Relaxed structures: RhNiZn2

Films of RhNiZn2 with (110) faces were cut to different thicknesses. Each has the bulk's composition, and bare surfaces. The in-plane lattice was held at the bulk's, and all atoms relaxed.

RhNiZn2 (Fm-3m), relaxed in r2SCAN (VASP):
{"group": "Fm-3m", "cell": {"a": 5.854}, "sites": [["Ni", "4a", 0, 0, 0], ["Rh", "4b", 0, 0, 0.5], ["Zn", "8c", 0.25, 0.25, 0.25]]}

RhNiZn2 (Fm-3m), relaxed in PBEsol (Quantum ESPRESSO):
{"group": "Fm-3m", "cell": {"a": 5.823}, "sites": [["Ni", "4a", 0, 0, 0], ["Rh", "4b", 0, 0, 0.5], ["Zn", "8c", 0.25, 0.25, 0.25]]}

RhNiZn2 (Fm-3m), relaxed in vdW-DF3-opt2 (Quantum ESPRESSO):
{"group": "Fm-3m", "cell": {"a": 5.843}, "sites": [["Ni", "4a", 0, 0, 0], ["Rh", "4b", 0, 0, 0.5], ["Zn", "8c", 0.25, 0.25, 0.25]]}

The (110) surface of RhNiZn2 (Fm-3m), 4.1 Å film, relaxed in r2SCAN (VASP):
8
Lattice="4.1396 0 0 0 5.8543 0 0 0 15.0591" pbc="T T F"
Zn 0 1.478 6.288
Zn 0 4.376 6.288
Rh 2.07 0 6.707
Ni 2.07 2.927 6.742
Ni 0 0 8.317
Rh 0 2.927 8.352
Zn 2.07 1.449 8.772
Zn 2.07 4.405 8.772

The (110) surface of RhNiZn2 (Fm-3m), 4.1 Å film, relaxed in PBEsol (Quantum ESPRESSO):
8
Lattice="4.1178 0 0 0 5.8234 0 0 0 15.0591" pbc="T T F"
Zn 0 1.468 6.279
Zn 0 4.356 6.279
Rh 2.059 0 6.72
Ni 2.059 2.912 6.752
Ni 0 0 8.307
Rh 0 2.912 8.339
Zn 2.059 1.444 8.78
Zn 2.059 4.379 8.78

The (110) surface of RhNiZn2 (Fm-3m), 4.1 Å film, relaxed in vdW-DF3-opt2 (Quantum ESPRESSO):
8
Lattice="4.1318 0 0 0 5.8432 0 0 0 15.0591" pbc="T T F"
Zn 0 1.478 6.272
Zn 0 4.365 6.272
Rh 2.066 0 6.712
Ni 2.066 2.922 6.753
Ni 0 0 8.306
Rh 0 2.922 8.347
Zn 2.066 1.443 8.787
Zn 2.066 4.4 8.787

The (110) surface of RhNiZn2 (Fm-3m), 6.2 Å film, relaxed in r2SCAN (VASP):
12
Lattice="4.1396 0 0 0 5.8543 0 0 0 17.1182" pbc="T T F"
Zn 0 1.485 6.424
Zn 0 4.37 6.424
Rh 2.07 0 6.515
Ni 2.07 2.927 6.662
Ni 0 0 8.559
Zn 2.07 1.408 8.559
Rh 0 2.927 8.559
Zn 2.07 4.446 8.559
Ni 2.07 2.927 10.456
Rh 2.07 0 10.603
Zn 0 1.485 10.694
Zn 0 4.37 10.694

The (110) surface of RhNiZn2 (Fm-3m), 6.2 Å film, relaxed in PBEsol (Quantum ESPRESSO):
12
Lattice="4.1178 0 0 0 5.8234 0 0 0 17.1182" pbc="T T F"
Zn 0 1.478 6.424
Zn 0 4.346 6.424
Rh 2.059 0 6.525
Ni 2.059 2.912 6.673
Ni 0 0 8.559
Zn 2.059 1.4 8.559
Rh 0 2.912 8.559
Zn 2.059 4.423 8.559
Ni 2.059 2.912 10.445
Rh 2.059 0 10.593
Zn 0 1.478 10.694
Zn 0 4.346 10.694

The (110) surface of RhNiZn2 (Fm-3m), 6.2 Å film, relaxed in vdW-DF3-opt2 (Quantum ESPRESSO):
12
Lattice="4.1318 0 0 0 5.8432 0 0 0 17.1182" pbc="T T F"
Zn 0 1.488 6.409
Zn 0 4.355 6.409
Rh 2.066 0 6.515
Ni 2.066 2.922 6.675
Ni 0 0 8.559
Zn 2.066 1.401 8.559
Rh 0 2.922 8.559
Zn 2.066 4.443 8.559
Ni 2.066 2.922 10.443
Rh 2.066 0 10.604
Zn 0 1.488 10.709
Zn 0 4.355 10.709

The (110) surface of RhNiZn2 (Fm-3m), 8.2 Å film, relaxed in r2SCAN (VASP):
16
Lattice="4.1396 0 0 0 5.8543 0 0 0 19.1772" pbc="T T F"
Zn 0 1.461 6.33
Zn 0 4.393 6.33
Rh 2.07 0 6.605
Ni 2.07 2.927 6.685
Rh 0 2.927 8.411
Ni 0 0 8.474
Zn 2.07 1.437 8.662
Zn 2.07 4.417 8.662
Zn 0 1.49 10.516
Zn 0 4.364 10.516
Ni 2.07 2.927 10.703
Rh 2.07 0 10.766
Ni 0 0 12.492
Rh 0 2.927 12.572
Zn 2.07 1.466 12.847
Zn 2.07 4.388 12.847

The (110) surface of RhNiZn2 (Fm-3m), 8.2 Å film, relaxed in PBEsol (Quantum ESPRESSO):
16
Lattice="4.1178 0 0 0 5.8234 0 0 0 19.1772" pbc="T T F"
Zn 0 1.455 6.322
Zn 0 4.369 6.322
Rh 2.059 0 6.629
Ni 2.059 2.912 6.709
Rh 0 2.912 8.4
Ni 0 0 8.462
Zn 2.059 1.431 8.68
Zn 2.059 4.392 8.68
Zn 0 1.481 10.498
Zn 0 4.343 10.498
Ni 2.059 2.912 10.715
Rh 2.059 0 10.777
Ni 0 0 12.468
Rh 0 2.912 12.549
Zn 2.059 1.457 12.856
Zn 2.059 4.366 12.856

The (110) surface of RhNiZn2 (Fm-3m), 8.2 Å film, relaxed in vdW-DF3-opt2 (Quantum ESPRESSO):
16
Lattice="4.1318 0 0 0 5.8432 0 0 0 19.1772" pbc="T T F"
Zn 0 1.462 6.3
Zn 0 4.381 6.3
Rh 2.066 0 6.622
Ni 2.066 2.922 6.704
Rh 0 2.922 8.393
Ni 0 0 8.462
Zn 2.066 1.435 8.68
Zn 2.066 4.408 8.68
Zn 0 1.487 10.498
Zn 0 4.357 10.498
Ni 2.066 2.922 10.716
Rh 2.066 0 10.785
Ni 0 0 12.473
Rh 0 2.922 12.556
Zn 2.066 1.459 12.877
Zn 2.066 4.384 12.877
